Crystal record: K2LiSb (F-43m)

K2LiSb was built from Na2LiSb (F-43m) by replacing Na by K.

Method
Structure relaxed by PBEsol in the program Quantum ESPRESSO. Relaxed separately: the hybrid HSE06 (VASP) and the machine-learned potential MACE-MPA-0+D3(BJ).

Computing times, on virtual CPUs of a shared Intel Xeon server
Method | k-points | One run
PBEsol (Quantum ESPRESSO) | 7×7×7 | 86 s on 1 CPU
r2SCAN (VASP) | 7×7×7 | not given
MVS (VASP) | 7×7×7 | not given
DD-RSH-CAM (VASP) | 4×4×4 | not given
HSE06 (VASP) | 3×3×3 | not given
MACE-MPA-0+D3(BJ) | n/a | under 1 s on 1 CPU
One run is the wall time to compute the 4-atom cell from scratch, at fixed geometry with those k-points, plus any analysis of its bands, orbitals and charges, which differs between methods. One run of DD-RSH-CAM (VASP) leaves out the run for its permittivity. Semilocal runs correct the energies, forces and stresses of HSE06 (VASP) for a coarse k-mesh, and a single run's time leaves them out.

A machine-learned potential finds that this structure, once disturbed, distorts and gains at least 50 meV per atom. Spin-orbit coupling is left out of the properties listed below, though the crystal holds Sb. The HSE06 k-mesh is coarse, which can put its gap about 0.05 eV off.

Structure
The crystal is cubic, F-43m (No. 216), with a = 7.782 Å. Its sites are Li 4b (0, 0, 1/2); K 4a (0, 0, 0), 4c (1/4, 1/4, 1/4); Sb 4d (1/4, 1/4, 3/4).

Properties
Band gap (eV): PBEsol gives 1.17, HSE06 gives 1.66
Formation energy (eV/atom): PBEsol gives −0.404, HSE06 gives −0.448, MACE-MPA-0+D3(BJ) gives −0.443
Volume per atom (Å³): PBEsol gives 29.45, HSE06 gives 30.58, MACE-MPA-0+D3(BJ) gives 27.61
Harmonic-mean electron mass (m_e): PBEsol gives 0.137, HSE06 gives 0.154
Harmonic-mean hole mass (m_e): PBEsol gives 0.37, HSE06 gives 0.41
Highest TO phonon at Γ (cm⁻¹): PBEsol gives 205, HSE06 gives 199, MACE-MPA-0+D3(BJ) gives 234

In PBEsol the gap is direct; the valence edge is mainly Sb p; the conduction edge is mainly K s and Sb s. MVS in the program VASP disagrees on the band gap, giving 2.56 eV.

Stability
At 0 K, PBEsol finds it unstable against strain, though local-orbital PBEsol in the program SIESTA finds no imaginary vibration at the zone centre.